Relaxed structures: BaNiF6

In BaNiF6, every F atom was replaced by Cl or Br. Each began in the structure of BaNiF6, and the atoms and the lattice relaxed within its symmetry.

BaNiF6 (R-3m), relaxed in LDA (VASP):
{"group": "R-3m", "cell": {"a": 7.128, "c": 6.799}, "sites": [["Ba", "3a", 0, 0, 0], ["F", "18h", 0.1037, 0.5519, 0.3219], ["Ni", "3b", 0, 0, 0.5]]}

BaNiF6 (R-3m), relaxed in MS-B86bl (VASP):
{"group": "R-3m", "cell": {"a": 7.554, "c": 7.073}, "sites": [["Ba", "3a", 0, 0, 0], ["F", "18h", 0.1105, 0.2211, 0.6524], ["Ni", "3b", 0, 0, 0.5]]}

BaNiF6 (R-3m), relaxed in r2SCANh (VASP):
{"group": "R-3m", "cell": {"a": 7.288, "c": 6.959}, "sites": [["Ba", "3a", 0, 0, 0], ["F", "18h", 0.1077, 0.5538, 0.3183], ["Ni", "3b", 0, 0, 0.5]]}

BaNiCl6 (R-3m), unstable to distortion according to a learned potential, relaxed in LDA (VASP):
{"group": "R-3m", "cell": {"a": 8.921, "c": 7.576}, "sites": [["Ba", "3a", 0, 0, 0], ["Cl", "18h", 0.1008, 0.5504, 0.3355], ["Ni", "3b", 0, 0, 0.5]]}

BaNiCl6 (R-3m), unstable to distortion according to a learned potential, relaxed in r2SCAN+rVV10 (our DFT code):
{"group": "R-3m", "cell": {"a": 9.16, "c": 7.812}, "sites": [["Ba", "3a", 0, 0, 0], ["Cl", "18h", 0.1048, 0.5524, 0.3328], ["Ni", "3b", 0, 0, 0.5]]}

BaNiCl6 (R-3m), unstable to distortion according to a learned potential, relaxed in HSE06 (our DFT code):
{"group": "R-3m", "cell": {"a": 9.609, "c": 7.766}, "sites": [["Ba", "3a", 0, 0, 0], ["Cl", "18h", 0.1083, 0.2167, 0.6665], ["Ni", "3b", 0, 0, 0.5]]}

BaNiCl6 (R-3m), unstable to distortion according to a learned potential, relaxed in r2SCANh (VASP):
{"group": "R-3m", "cell": {"a": 9.293, "c": 7.829}, "sites": [["Ba", "3a", 0, 0, 0], ["Cl", "18h", 0.109, 0.5545, 0.3321], ["Ni", "3b", 0, 0, 0.5]]}

BaNiBr6 (R-3m), unstable to distortion according to a learned potential, relaxed in LDA (VASP):
{"group": "R-3m", "cell": {"a": 9.555, "c": 7.858}, "sites": [["Ba", "3a", 0, 0, 0], ["Br", "18h", 0.0976, 0.5488, 0.3392], ["Ni", "3b", 0, 0, 0.5]]}

BaNiBr6 (R-3m), unstable to distortion according to a learned potential, relaxed in r2SCAN+rVV10 (our DFT code):
{"group": "R-3m", "cell": {"a": 9.807, "c": 8.104}, "sites": [["Ba", "3a", 0, 0, 0], ["Br", "18h", 0.1021, 0.5511, 0.3374], ["Ni", "3b", 0, 0, 0.5]]}
